Crystal record: Si2SnC (P31m)

This crystal was derived from SiGe (P-6m2; itself made from Ge by substitution) by replacing 50% of the Ge by Sn in an ordered pattern, then replacing Ge by C.

Method
Structure relaxed by PBEsol in a DFT program. Also run on that structure: the hybrid PBE0. Relaxed separately: the machine-learned potential PET-MAD-S 1.6.

Computing times, on virtual CPUs of a shared Intel Xeon (Granite Rapids) server
Method | k-points | One run
PBEsol | 4×4×4 | 36 s on 1 CPU
r2SCAN | 4×4×4 | 28 s on 1 CPU
PBE0 | 2×3×3 | 2 min on 1 CPU
PET-MAD-S 1.6 | n/a | under 1 s on 1 CPU
One run is the wall time to compute the 12-atom cell from scratch, at fixed geometry with those k-points, plus any analysis of its bands, orbitals and charges, which differs between methods.

The PBE0 k-mesh misses a band edge, which was reached by a step of 0.36 eV along the PBEsol bands. The formation energy's elemental references include diamond-cubic C.

Structure
The crystal is trigonal (P31m). Its primitive cell in extended XYZ format, in Å:
12
Lattice="0 0 -6.0908 3.1275 -5.4169 0 -3.1275 -5.4169 0" pbc="T T T"
Si -1.195 -5.68 -5.005
Si 1.933 -3.348 -5.005
Si -0.738 -1.806 -5.005
Si -0.871 -5.12 -1.199
Si 2.257 -3.908 -1.199
Si 1.742 -7.223 -1.199
Sn 1.042 -1.806 -2.254
Sn 1.042 -5.417 -3.903
Sn -2.085 -3.611 -3.903
C 1.042 -5.417 -1.681
C -2.085 -3.611 -1.681
C 1.042 -1.806 -4.512

Properties
Property | Method and value
Band gap (eV) | PBEsol gives 0.21, PBE0 gives 1.50
Formation energy (eV/atom) | PBEsol gives 0.325, PET-MAD-S 1.6 gives 0.356
Volume per atom (Å³) | PBEsol gives 17.20, PET-MAD-S 1.6 gives 17.21
Bulk modulus (GPa) | PBEsol gives 111, PET-MAD-S 1.6 gives 112

Stability
At 0 K, PBEsol finds no imaginary vibration at the zone centre. In PBEsol it is unstable against its elements.